Relaxed structures: SnPtS4

Biaxial strain was applied to a sheet of SnPtS4 in its plane. Positive strain is tensile. Only the atoms relaxed in the strained cells.

A sheet of SnPtS4, +1.2% biaxial strain in its plane, relaxed in PBEsol (VASP):
6
Lattice="6.281 0 0 0 3.6358 0 0 0 15.8398" pbc="T T F"
S 5.086 1.818 6.541
S 2.238 0 6.651
Sn 0 0 7.92
Pt 3.14 1.818 7.92
S 4.043 0 9.189
S 1.195 1.818 9.299

A sheet of SnPtS4, +2.4% biaxial strain in its plane, relaxed in PBEsol (VASP):
6
Lattice="6.3554 0 0 0 3.6789 0 0 0 15.8398" pbc="T T F"
S 5.142 1.839 6.561
S 2.269 0 6.668
Sn 0 0 7.92
Pt 3.178 1.839 7.92
S 4.086 0 9.172
S 1.214 1.839 9.279

A sheet of SnPtS4, +3.6% biaxial strain in its plane, relaxed in PBEsol (VASP):
6
Lattice="6.4299 0 0 0 3.722 0 0 0 15.8398" pbc="T T F"
S 5.198 1.861 6.581
S 2.302 0 6.685
Sn 0 0 7.92
Pt 3.215 1.861 7.92
S 4.128 0 9.155
S 1.232 1.861 9.259
